Relaxed structures: Au2GaSn2

In Au2GaSn2, every Sn atom was replaced by Al, Ge, Sb or Pb. Each began in the structure of Au2GaSn2, and the atoms and the lattice relaxed within its symmetry.

Au2GaSn2 (Cmc21), relaxed in PBEsol:
{"group": "Cmc2_1", "cell": {"a": 4.27, "b": 12.937, "c": 8.57}, "sites": [["Au", "4a", 0, 0.0509, 0.0008], ["Au", "4a", 0, 0.2576, 0.9037], ["Ga", "4a", 0, 0.3581, 0.3906], ["Sn", "4a", 0, 0.1216, 0.3041], ["Sn", "4a", 0, 0.4315, 0.0895]]}

Au2GaSn2 (Cmc21), relaxed in HSEsol:
{"group": "Cmc2_1", "cell": {"a": 4.26, "b": 12.95, "c": 8.48}, "sites": [["Au", "4a", 0, 0.0541, 0.003], ["Au", "4a", 0, 0.2584, 0.9043], ["Ga", "4a", 0, 0.3576, 0.3857], ["Sn", "4a", 0, 0.1199, 0.3097], ["Sn", "4a", 0, 0.4347, 0.0859]]}

Au2GaAl2 (Cmc21), unstable to distortion according to a learned potential, relaxed in r2SCAN:
{"group": "Cmc2_1", "cell": {"a": 4.317, "b": 13.165, "c": 6.284}, "sites": [["Al", "4a", 0, 0.1473, 0.707], ["Al", "4a", 0, 0.4424, 0.9247], ["Au", "4a", 0, 0.034, 0.0594], ["Au", "4a", 0, 0.265, 0.0802], ["Ga", "4a", 0, 0.344, 0.5403]]}

Au2GaAl2 (Cmc21), unstable to distortion according to a learned potential, relaxed in HSE06:
{"group": "Cmc2_1", "cell": {"a": 4.333, "b": 13.197, "c": 6.234}, "sites": [["Al", "4a", 0, 0.1455, 0.7027], ["Al", "4a", 0, 0.4448, 0.9251], ["Au", "4a", 0, 0.0372, 0.0689], ["Au", "4a", 0, 0.2655, 0.0794], ["Ga", "4a", 0, 0.3418, 0.5354]]}

Au2GaAl2 (Cmc21), unstable to distortion according to a learned potential, relaxed in HSEsol:
{"group": "Cmc2_1", "cell": {"a": 4.29, "b": 13.082, "c": 6.161}, "sites": [["Al", "4a", 0, 0.145, 0.7047], ["Al", "4a", 0, 0.4455, 0.9201], ["Au", "4a", 0, 0.0386, 0.0772], ["Au", "4a", 0, 0.2659, 0.0816], ["Ga", "4a", 0, 0.3405, 0.5278]]}

Au2GaGe2 (Cmc21), relaxed in r2SCAN:
{"group": "Cmc2_1", "cell": {"a": 4.171, "b": 12.685, "c": 7.848}, "sites": [["Au", "4a", 0, 0.0511, 0.0145], ["Au", "4a", 0, 0.2635, 0.906], ["Ga", "4a", 0, 0.3579, 0.3689], ["Ge", "4a", 0, 0.1206, 0.3255], ["Ge", "4a", 0, 0.4374, 0.0737]]}

Au2GaGe2 (Cmc21), relaxed in HSE06:
{"group": "Cmc2_1", "cell": {"a": 4.161, "b": 12.789, "c": 7.855}, "sites": [["Au", "4a", 0, 0.0537, 0.0161], ["Au", "4a", 0, 0.2636, 0.9082], ["Ga", "4a", 0, 0.358, 0.3651], ["Ge", "4a", 0, 0.1179, 0.3293], ["Ge", "4a", 0, 0.4386, 0.07]]}

Au2GaGe2 (Cmc21), relaxed in HSEsol:
{"group": "Cmc2_1", "cell": {"a": 4.123, "b": 12.641, "c": 7.758}, "sites": [["Au", "4a", 0, 0.0541, 0.0154], ["Au", "4a", 0, 0.2643, 0.9079], ["Ga", "4a", 0, 0.3573, 0.3655], ["Ge", "4a", 0, 0.118, 0.3285], ["Ge", "4a", 0, 0.4394, 0.0714]]}

Au2GaSb2 (Cmc21), relaxed in r2SCAN:
{"group": "Cmc2_1", "cell": {"a": 4.253, "b": 12.186, "c": 9.264}, "sites": [["Au", "4a", 0, 0.0364, 0.0114], ["Au", "4a", 0, 0.2526, 0.8849], ["Ga", "4a", 0, 0.3715, 0.3954], ["Sb", "4a", 0, 0.1212, 0.291], ["Sb", "4a", 0, 0.4131, 0.106]]}

Au2GaSb2 (Cmc21), relaxed in HSE06:
{"group": "Cmc2_1", "cell": {"a": 4.276, "b": 12.181, "c": 9.199}, "sites": [["Au", "4a", 0, 0.0374, 0.0119], ["Au", "4a", 0, 0.2527, 0.8845], ["Ga", "4a", 0, 0.3717, 0.3953], ["Sb", "4a", 0, 0.1213, 0.2927], ["Sb", "4a", 0, 0.4152, 0.1041]]}

Au2GaSb2 (Cmc21), relaxed in HSEsol:
{"group": "Cmc2_1", "cell": {"a": 4.237, "b": 12.037, "c": 9.072}, "sites": [["Au", "4a", 0, 0.0356, 0.0119], ["Au", "4a", 0, 0.2511, 0.883], ["Ga", "4a", 0, 0.3728, 0.3977], ["Sb", "4a", 0, 0.1231, 0.2913], ["Sb", "4a", 0, 0.4125, 0.1047]]}

Au2GaPb2 (Cmc21), relaxed in HSE06:
{"group": "Cmc2_1", "cell": {"a": 4.394, "b": 13.747, "c": 8.556}, "sites": [["Au", "4a", 0, 0.0391, 0.9764], ["Au", "4a", 0, 0.2404, 0.9127], ["Ga", "4a", 0, 0.3637, 0.4194], ["Pb", "4a", 0, 0.1408, 0.2909], ["Pb", "4a", 0, 0.4214, 0.0892]]}

Au2GaPb2 (Cmc21), relaxed in HSEsol:
{"group": "Cmc2_1", "cell": {"a": 4.345, "b": 13.566, "c": 8.406}, "sites": [["Au", "4a", 0, 0.0394, 0.9766], ["Au", "4a", 0, 0.241, 0.9126], ["Ga", "4a", 0, 0.363, 0.4191], ["Pb", "4a", 0, 0.1405, 0.29], ["Pb", "4a", 0, 0.4217, 0.0903]]}

Au2GaGe2 (Cmc21), held on the lattice of Au2GaSn2, relaxed in PBEsol:
{"group": "Cmc2_1", "cell": {"a": 4.27, "b": 12.938, "c": 8.57}, "sites": [["Au", "4a", 0, 0.05, 0.011], ["Au", "4a", 0, 0.266, 0.9099], ["Ga", "4a", 0, 0.3589, 0.3715], ["Ge", "4a", 0, 0.1176, 0.3224], ["Ge", "4a", 0, 0.4371, 0.0738]]}

Au2GaGe2 (Cmc21), held on the lattice of Au2GaSn2, relaxed in r2SCAN:
{"group": "Cmc2_1", "cell": {"a": 4.294, "b": 13.019, "c": 8.619}, "sites": [["Au", "4a", 0, 0.0463, 0.0061], ["Au", "4a", 0, 0.2626, 0.9122], ["Ga", "4a", 0, 0.3616, 0.3703], ["Ge", "4a", 0, 0.1221, 0.3281], ["Ge", "4a", 0, 0.4343, 0.0719]]}

Au2GaGe2 (Cmc21), held on the lattice of Au2GaSn2, relaxed in HSE06:
{"group": "Cmc2_1", "cell": {"a": 4.31, "b": 13.102, "c": 8.579}, "sites": [["Au", "4a", 0, 0.0489, 0.0085], ["Au", "4a", 0, 0.2619, 0.9138], ["Ga", "4a", 0, 0.3622, 0.3679], ["Ge", "4a", 0, 0.1193, 0.3309], ["Ge", "4a", 0, 0.4353, 0.0675]]}

Au2GaGe2 (Cmc21), held on the lattice of Au2GaSn2, relaxed in HSEsol:
{"group": "Cmc2_1", "cell": {"a": 4.259, "b": 12.949, "c": 8.482}, "sites": [["Au", "4a", 0, 0.0505, 0.0114], ["Au", "4a", 0, 0.2634, 0.9116], ["Ga", "4a", 0, 0.361, 0.3685], ["Ge", "4a", 0, 0.1174, 0.3281], ["Ge", "4a", 0, 0.4364, 0.0689]]}
